Relaxed structures: Al3BiAsSb

In Al3BiAsSb, one Al atom in 12 (next to 1 As and 3 Sb) was replaced by Zn, Ga or Pb. All runs used one cell of 24 atoms, in which the atoms and the lattice relaxed.

Zn substituting for Al (next to 1 As and 3 Sb) in Al3BiAsSb (P3m1), 1 in 12, relaxed in r2SCAN (VASP):
{"group": "P3m1", "cell": {"a": 8.519, "c": 10.62}, "sites": [["Al", "1b", "1/3", "2/3", 0.3442], ["Al", "1c", "2/3", "1/3", 0.9789], ["Al", "3d", 0.1652, 0.3304, 0.9802], ["Al", "3d", 0.3339, 0.167, 0.3439], ["Al", "3d", 0.5019, 0.0038, 0.6798], ["As", "1a", 0, 0, 0.9155], ["As", "3d", 0.0002, 0.5001, 0.9131], ["Bi", "1c", "2/3", "1/3", 0.2378], ["Bi", "3d", 0.1671, 0.3343, 0.2397], ["Sb", "1b", "1/3", "2/3", 0.5934], ["Sb", "3d", 0.3276, 0.1638, 0.5916], ["Zn", "1a", 0, 0, 0.6855]]}

Zn substituting for Al (next to 1 As and 3 Sb) in Al3BiAsSb (P3m1), 1 in 12, relaxed in PBEsol (VASP):
{"group": "P3m1", "cell": {"a": 8.501, "c": 10.606}, "sites": [["Al", "1b", "1/3", "2/3", 0.3452], ["Al", "1c", "2/3", "1/3", 0.9785], ["Al", "3d", 0.1653, 0.3305, 0.9798], ["Al", "3d", 0.3339, 0.167, 0.3444], ["Al", "3d", 0.5023, 0.0046, 0.6794], ["As", "1a", 0, 0, 0.9148], ["As", "3d", 0.0002, 0.5001, 0.9131], ["Bi", "1c", "2/3", "1/3", 0.2374], ["Bi", "3d", 0.1672, 0.3343, 0.2391], ["Sb", "1b", "1/3", "2/3", 0.5942], ["Sb", "3d", 0.3257, 0.1628, 0.5922], ["Zn", "1a", 0, 0, 0.6858]]}

Zn substituting for Al (next to 1 As and 3 Sb) in Al3BiAsSb (P3m1), 1 in 12, relaxed in LDA (CP2K):
{"group": "P3m1", "cell": {"a": 8.422, "c": 10.482}, "sites": [["Al", "1b", "1/3", "2/3", 0.344], ["Al", "1c", "2/3", "1/3", 0.9798], ["Al", "3d", 0.1653, 0.3307, 0.981], ["Al", "3d", 0.3338, 0.1669, 0.3432], ["Al", "3d", 0.502, 0.004, 0.679], ["As", "1a", 0, 0, 0.9152], ["As", "3d", 0.0002, 0.5001, 0.9133], ["Bi", "1c", "2/3", "1/3", 0.2385], ["Bi", "3d", 0.1672, 0.3345, 0.2402], ["Sb", "1b", "1/3", "2/3", 0.5933], ["Sb", "3d", 0.3268, 0.1634, 0.5913], ["Zn", "1a", 0, 0, 0.6855]]}

Ga substituting for Al (next to 1 As and 3 Sb) in Al3BiAsSb (P3m1), 1 in 12, relaxed in r2SCAN (VASP):
{"group": "P3m1", "cell": {"a": 8.581, "c": 10.53}, "sites": [["Al", "1b", "1/3", "2/3", 0.3382], ["Al", "1c", "2/3", "1/3", 0.9827], ["Al", "3d", 0.0004, 0.5002, 0.681], ["Al", "3d", 0.1664, 0.3328, 0.982], ["Al", "3d", 0.333, 0.1665, 0.3388], ["As", "1a", 0, 0, 0.9138], ["As", "3d", 0.0001, 0.5, 0.9154], ["Bi", "1c", "2/3", "1/3", 0.2426], ["Bi", "3d", 0.1666, 0.3331, 0.2417], ["Ga", "1a", 0, 0, 0.6785], ["Sb", "1b", "1/3", "2/3", 0.5915], ["Sb", "3d", 0.3331, 0.1666, 0.592]]}

Ga substituting for Al (next to 1 As and 3 Sb) in Al3BiAsSb (P3m1), 1 in 12, relaxed in PBEsol (VASP):
{"group": "P3m1", "cell": {"a": 8.572, "c": 10.522}, "sites": [["Al", "1b", "1/3", "2/3", 0.3389], ["Al", "1c", "2/3", "1/3", 0.9813], ["Al", "3d", 0.0004, 0.5002, 0.6814], ["Al", "3d", 0.1664, 0.3328, 0.9806], ["Al", "3d", 0.3329, 0.1665, 0.3397], ["As", "1a", 0, 0, 0.9139], ["As", "3d", 0.0001, 0.5, 0.916], ["Bi", "1c", "2/3", "1/3", 0.2417], ["Bi", "3d", 0.1665, 0.333, 0.2408], ["Ga", "1a", 0, 0, 0.6792], ["Sb", "1b", "1/3", "2/3", 0.5918], ["Sb", "3d", 0.3326, 0.1663, 0.5926]]}

Ga substituting for Al (next to 1 As and 3 Sb) in Al3BiAsSb (P3m1), 1 in 12, relaxed in LDA (CP2K):
{"group": "P3m1", "cell": {"a": 8.486, "c": 10.393}, "sites": [["Al", "1b", "1/3", "2/3", 0.338], ["Al", "1c", "2/3", "1/3", 0.983], ["Al", "3d", 0.0004, 0.5002, 0.6802], ["Al", "3d", 0.1664, 0.3328, 0.9823], ["Al", "3d", 0.333, 0.1665, 0.3387], ["As", "1a", 0, 0, 0.9142], ["As", "3d", 0.0001, 0.5, 0.9157], ["Bi", "1c", "2/3", "1/3", 0.243], ["Bi", "3d", 0.1665, 0.333, 0.2422], ["Ga", "1a", 0, 0, 0.678], ["Sb", "1b", "1/3", "2/3", 0.5913], ["Sb", "3d", 0.3332, 0.1666, 0.5918]]}

Pb substituting for Al (next to 1 As and 3 Sb) in Al3BiAsSb (P3m1), 1 in 12, spin-polarized, relaxed in r2SCAN (VASP):
{"group": "P3m1", "cell": {"a": 8.679, "c": 10.635}, "sites": [["Al", "1b", "1/3", "2/3", 0.3434], ["Al", "1c", "2/3", "1/3", 0.976], ["Al", "3d", 0.0029, 0.5014, 0.6837], ["Al", "3d", 0.1679, 0.3359, 0.9857], ["Al", "3d", 0.3373, 0.1687, 0.3323], ["As", "1a", 0, 0, 0.9401], ["As", "3d", 0.0007, 0.5004, 0.9159], ["Bi", "1c", "2/3", "1/3", 0.2323], ["Bi", "3d", 0.1682, 0.3364, 0.245], ["Pb", "1a", 0, 0, 0.6775], ["Sb", "1b", "1/3", "2/3", 0.5945], ["Sb", "3d", 0.3617, 0.1809, 0.5828]]}

Pb substituting for Al (next to 1 As and 3 Sb) in Al3BiAsSb (P3m1), 1 in 12, spin-polarized, relaxed in PBEsol (VASP):
{"group": "P3m1", "cell": {"a": 8.664, "c": 10.605}, "sites": [["Al", "1b", "1/3", "2/3", 0.3426], ["Al", "1c", "2/3", "1/3", 0.9756], ["Al", "3d", 0.0038, 0.5019, 0.6843], ["Al", "3d", 0.1679, 0.3357, 0.9849], ["Al", "3d", 0.3373, 0.1686, 0.3327], ["As", "1a", 0, 0, 0.9391], ["As", "3d", 0.001, 0.5005, 0.9171], ["Bi", "1c", "2/3", "1/3", 0.2324], ["Bi", "3d", 0.168, 0.3359, 0.2444], ["Pb", "1a", 0, 0, 0.6767], ["Sb", "1b", "1/3", "2/3", 0.5939], ["Sb", "3d", 0.3625, 0.1812, 0.5834]]}

Pb substituting for Al (next to 1 As and 3 Sb) in Al3BiAsSb (P3m1), 1 in 12, spin-polarized, relaxed in LDA (CP2K):
{"group": "P3m1", "cell": {"a": 8.572, "c": 10.467}, "sites": [["Al", "1b", "1/3", "2/3", 0.3413], ["Al", "1c", "2/3", "1/3", 0.9772], ["Al", "3d", 0.0038, 0.5019, 0.6833], ["Al", "3d", 0.168, 0.336, 0.9849], ["Al", "3d", 0.3365, 0.1682, 0.3329], ["As", "1a", 0, 0, 0.9368], ["As", "3d", 0.0008, 0.5004, 0.9168], ["Bi", "1c", "2/3", "1/3", 0.2346], ["Bi", "3d", 0.1677, 0.3355, 0.2446], ["Pb", "1a", 0, 0, 0.6768], ["Sb", "1b", "1/3", "2/3", 0.5932], ["Sb", "3d", 0.3598, 0.1799, 0.5842]]}
